Relaxed structures: Ca2PtAl3

One point defect at a time was put into Ca2PtAl3: Pt vacancy; B interstitial. The perfect cell has 36 atoms. Its lattice was held, and the atoms relaxed.

Ca2PtAl3 (P63/mmc), relaxed in r2SCAN (our DFT code):
{"group": "P6_3/mmc", "cell": {"a": 5.593, "c": 8.743}, "sites": [["Al", "6h", 0.1623, 0.3246, 0.25], ["Ca", "4f", "1/3", "2/3", 0.5566], ["Pt", "2a", 0, 0, 0]]}

Ca2PtAl3 (P63/mmc), relaxed in PBEsol (our DFT code):
{"group": "P6_3/mmc", "cell": {"a": 5.571, "c": 8.666}, "sites": [["Al", "6h", 0.1629, 0.3257, 0.25], ["Ca", "4f", "1/3", "2/3", 0.5562], ["Pt", "2a", 0, 0, 0]]}

Ca2PtAl3 (P63/mmc), relaxed in SOGGA (VASP):
{"group": "P6_3/mmc", "cell": {"a": 5.563, "c": 8.659}, "sites": [["Al", "6h", 0.1627, 0.3254, 0.25], ["Ca", "4f", "1/3", "2/3", 0.5563], ["Pt", "2a", 0, 0, 0]]}

Ca2PtAl3 (P63/mmc), relaxed in r2SCAN+SOC (our DFT code):
{"group": "P6_3/mmc", "cell": {"a": 5.595, "c": 8.721}, "sites": [["Al", "6h", 0.1622, 0.3244, 0.75], ["Ca", "4f", "1/3", "2/3", 0.0564], ["Pt", "2a", 0, 0, 0]]}

A neutral Pt vacancy in Ca2PtAl3 (P63/mmc), 36-atom cell, relaxed in r2SCAN (our DFT code):
{"group": "R-3", "cell": {"a": 9.688, "c": 26.228}, "sites": [["Al", "18f", 0.0003, 0.1623, 0.9133], ["Al", "18f", 0.0019, 0.1647, 0.2505], ["Al", "18f", 0.002, 0.8377, 0.4165], ["Ca", "18f", 0.0002, 0.6656, 0.9815], ["Ca", "18f", 0.0015, 0.3371, 0.8129], ["Pt", "3b", 0, 0, 0.5], ["Pt", "6c", 0, 0, 0.1702], ["Pt", "6c", 0, 0, 0.3336]]}

A neutral Pt vacancy in Ca2PtAl3 (P63/mmc), 36-atom cell, relaxed in PBEsol (our DFT code):
{"group": "R-3", "cell": {"a": 9.65, "c": 25.998}, "sites": [["Al", "18f", 0.0003, 0.1628, 0.9137], ["Al", "18f", 0.0016, 0.165, 0.2504], ["Al", "18f", 0.0017, 0.8371, 0.4166], ["Ca", "18f", 0.0003, 0.6654, 0.9816], ["Ca", "18f", 0.0016, 0.3373, 0.813], ["Pt", "3b", 0, 0, 0.5], ["Pt", "6c", 0, 0, 0.1698], ["Pt", "6c", 0, 0, 0.3335]]}

A neutral Pt vacancy in Ca2PtAl3 (P63/mmc), 36-atom cell, relaxed in SOGGA (VASP):
{"group": "R-3", "cell": {"a": 9.636, "c": 25.976}, "sites": [["Al", "18f", 0.0003, 0.1628, 0.9137], ["Al", "18f", 0.0014, 0.1647, 0.2504], ["Al", "18f", 0.0016, 0.8372, 0.4166], ["Ca", "18f", 0.0002, 0.6654, 0.9816], ["Ca", "18f", 0.0014, 0.337, 0.8131], ["Pt", "3b", 0, 0, 0.5], ["Pt", "6c", 0, 0, 0.1696], ["Pt", "6c", 0, 0, 0.3335]]}

A neutral Pt vacancy in Ca2PtAl3 (P63/mmc), 36-atom cell, relaxed in r2SCAN+SOC (our DFT code):
{"group": "R-3", "cell": {"a": 9.691, "c": 26.163}, "sites": [["Al", "18f", 0.0003, 0.8381, 0.9133], ["Al", "18f", 0.0018, 0.8373, 0.2505], ["Al", "18f", 0.002, 0.1642, 0.4166], ["Ca", "18f", 0.0002, 0.3347, 0.9816], ["Ca", "18f", 0.0016, 0.6643, 0.8129], ["Pt", "3b", 0, 0, 0.5], ["Pt", "6c", 0, 0, 0.1701], ["Pt", "6c", 0, 0, 0.3336]]}

A neutral B interstitial in Ca2PtAl3 (P63/mmc), 36-atom cell, relaxed in r2SCAN (our DFT code):
{"group": "R32", "cell": {"a": 9.688, "c": 26.228}, "sites": [["Al", "9d", 0, 0.794, 0], ["Al", "9e", 0, 0.5067, 0.5], ["Al", "18f", 0.0009, 0.5024, 0.1674], ["Al", "18f", 0.0105, 0.8429, 0.3332], ["B", "3a", 0, 0, 0], ["Ca", "6c", 0, 0, 0.1007], ["Ca", "6c", 0, 0, 0.229], ["Ca", "6c", 0, 0, 0.4364], ["Ca", "18f", 0.0008, 0.329, 0.9353], ["Pt", "18f", 0, 0.6559, 0.084]]}

A neutral B interstitial in Ca2PtAl3 (P63/mmc), 36-atom cell, relaxed in PBEsol (our DFT code):
{"group": "R32", "cell": {"a": 9.65, "c": 25.998}, "sites": [["Al", "9d", 0, 0.7939, 0], ["Al", "9e", 0, 0.5061, 0.5], ["Al", "18f", 0.0008, 0.5018, 0.1675], ["Al", "18f", 0.0115, 0.8437, 0.3332], ["B", "3a", 0, 0, 0], ["Ca", "6c", 0, 0, 0.1005], ["Ca", "6c", 0, 0, 0.229], ["Ca", "6c", 0, 0, 0.4363], ["Ca", "18f", 0.0009, 0.3282, 0.9353], ["Pt", "18f", 0.0001, 0.6551, 0.9159]]}

A neutral B interstitial in Ca2PtAl3 (P63/mmc), 36-atom cell, relaxed in SOGGA (VASP):
{"group": "R32", "cell": {"a": 9.636, "c": 25.976}, "sites": [["Al", "9d", 0, 0.7937, 0], ["Al", "9e", 0, 0.5063, 0.5], ["Al", "18f", 0.0009, 0.502, 0.1675], ["Al", "18f", 0.0121, 0.8439, 0.3332], ["B", "3a", 0, 0, 0], ["Ca", "6c", 0, 0, 0.1006], ["Ca", "6c", 0, 0, 0.2291], ["Ca", "6c", 0, 0, 0.4363], ["Ca", "18f", 0.0009, 0.3276, 0.9354], ["Pt", "18f", 0.0001, 0.6551, 0.9159]]}

A neutral B interstitial in Ca2PtAl3 (P63/mmc), 36-atom cell, relaxed in r2SCAN+SOC (our DFT code):
{"group": "R32", "cell": {"a": 9.691, "c": 26.163}, "sites": [["Al", "9d", 0, 0.7941, 0], ["Al", "9e", 0, 0.5069, 0.5], ["Al", "18f", 0.001, 0.5026, 0.1674], ["Al", "18f", 0.0106, 0.8427, 0.3332], ["B", "3a", 0, 0, 0], ["Ca", "6c", 0, 0, 0.1007], ["Ca", "6c", 0, 0, 0.229], ["Ca", "6c", 0, 0, 0.4363], ["Ca", "18f", 0.0008, 0.329, 0.9352], ["Pt", "18f", 0, 0.6558, 0.0839]]}
